Relaxed structures: BaSr2Ag6

In BaSr2Ag6, one Ag atom in 18 was replaced by Li or Zn. All runs used one cell of 27 atoms, in which the atoms and the lattice relaxed.

BaSr2Ag6 (P6/mmm), relaxed in PBEsol:
{"group": "P6/mmm", "cell": {"a": 8.207, "c": 4.089}, "sites": [["Ag", "6k", 0, 0.3353, 0.5], ["Ba", "1a", 0, 0, 0], ["Sr", "2c", "1/3", "2/3", 0]]}

Li substituting for Ag in BaSr2Ag6 (P6/mmm), 1 in 18, relaxed in r2SCAN:
27
Lattice="-8.2709 0 4.2142 4.1358 -7.1805 4.215 4.1358 7.1805 4.215" pbc="T T T"
Ag 1.427 -2.352 2.141
Ag -2.785 0 2.115
Ag 1.427 2.352 2.141
Ba -0.088 0 4.239
Ag 2.771 0 6.21
Ag -2.741 -4.783 6.337
Ag 2.763 -4.774 6.322
Ag -1.405 -2.4 6.322
Ag 1.386 -2.412 6.273
Ag 5.495 0 6.281
Ag -1.405 2.4 6.322
Ag 1.386 2.412 6.273
Ag -2.741 4.783 6.337
Ag 2.763 4.774 6.322
Li -5.476 0 6.35
Ag -2.852 0 6.355
Sr 0.038 -4.718 8.405
Sr 4.119 -2.371 8.426
Ba 0.023 0 8.422
Ba 8.208 0 8.414
Sr 4.119 2.371 8.426
Sr 0.038 4.718 8.405
Sr -4.091 -2.47 8.457
Sr -4.091 2.47 8.457
Ag -1.391 -2.424 10.536
Ag -1.391 2.424 10.536
Ag 2.775 0 10.622

Li substituting for Ag in BaSr2Ag6 (P6/mmm), 1 in 18, relaxed in PBEsol:
27
Lattice="-8.1922 0 4.1051 4.0966 -7.1106 4.1061 4.0966 7.1106 4.1061" pbc="T T T"
Ag 1.41 -2.329 2.104
Ag -2.76 0 2.067
Ag 1.41 2.329 2.104
Ba -0.106 0 4.132
Ag 2.745 0 6.013
Ag 1.372 -2.386 6.081
Ag 5.449 0 6.093
Ag 1.372 2.386 6.081
Ag -2.713 -4.74 6.184
Ag 2.736 -4.73 6.159
Ag -1.39 -2.374 6.159
Li -5.433 0 6.197
Ag -2.824 0 6.21
Ag -1.39 2.374 6.159
Ag -2.713 4.74 6.184
Ag 2.736 4.73 6.159
Sr 0.043 -4.662 8.19
Sr -4.042 -2.462 8.24
Sr 4.073 -2.338 8.204
Ba 0.041 0 8.199
Ba 8.12 0 8.198
Sr 4.073 2.338 8.204
Sr -4.042 2.462 8.24
Sr 0.043 4.662 8.19
Ag -1.373 -2.398 10.264
Ag -1.373 2.398 10.264
Ag 2.747 0 10.374

Zn substituting for Ag in BaSr2Ag6 (P6/mmm), 1 in 18, relaxed in r2SCAN:
27
Lattice="-8.2693 0 4.1883 4.1347 -7.1716 4.1883 4.1347 7.1716 4.1883" pbc="T T T"
Ag 1.459 -2.302 2.103
Ag -2.77 0 2.088
Ag 1.459 2.302 2.103
Sr 0.003 -4.777 4.186
Sr 4.146 -2.414 4.203
Ba -0.029 0 4.205
Sr 4.146 2.414 4.203
Sr 0.003 4.777 4.186
Ag -2.751 -4.763 6.278
Ag 2.784 -4.761 6.282
Ag -1.405 -2.385 6.286
Ag 1.383 -2.416 6.275
Zn -5.481 0 6.297
Ag -2.893 0 6.294
Ag 2.768 0 6.259
Ag 5.494 0 6.276
Ag -1.405 2.385 6.286
Ag 1.383 2.416 6.275
Ag -2.751 4.763 6.278
Ag 2.784 4.761 6.282
Sr 0.007 -4.772 8.364
Ba -0.009 0 8.375
Ba 8.255 0 8.361
Sr 0.007 4.772 8.364
Ag -1.412 -2.433 10.469
Ag 2.775 0 10.482
Ag -1.412 2.433 10.469

Zn substituting for Ag in BaSr2Ag6 (P6/mmm), 1 in 18, relaxed in PBEsol:
27
Lattice="-8.1913 0 4.0809 4.0954 -7.1021 4.0803 4.0954 7.1021 4.0803" pbc="T T T"
Ag -2.744 0 2.038
Ag 1.439 -2.283 2.059
Ag 1.439 2.283 2.059
Ba -0.043 0 4.098
Ag -2.724 -4.721 6.119
Ag 2.756 -4.718 6.121
Ag -1.391 -2.36 6.124
Ag 1.369 -2.39 6.1
Zn -5.436 0 6.146
Ag -2.861 0 6.141
Ag 2.741 0 6.076
Ag 5.446 0 6.103
Ag -1.391 2.36 6.124
Ag 1.369 2.39 6.1
Ag -2.724 4.721 6.119
Ag 2.756 4.718 6.121
Sr 0.01 -4.718 8.149
Ba 8.171 0 8.147
Sr 0.01 4.718 8.149
Sr -4.077 -2.403 8.177
Sr 4.095 -2.366 8.157
Ba -0.002 0 8.157
Sr -4.077 2.403 8.177
Sr 4.095 2.366 8.157
Ag -1.394 -2.406 10.2
Ag 2.746 0 10.224
Ag -1.394 2.406 10.2
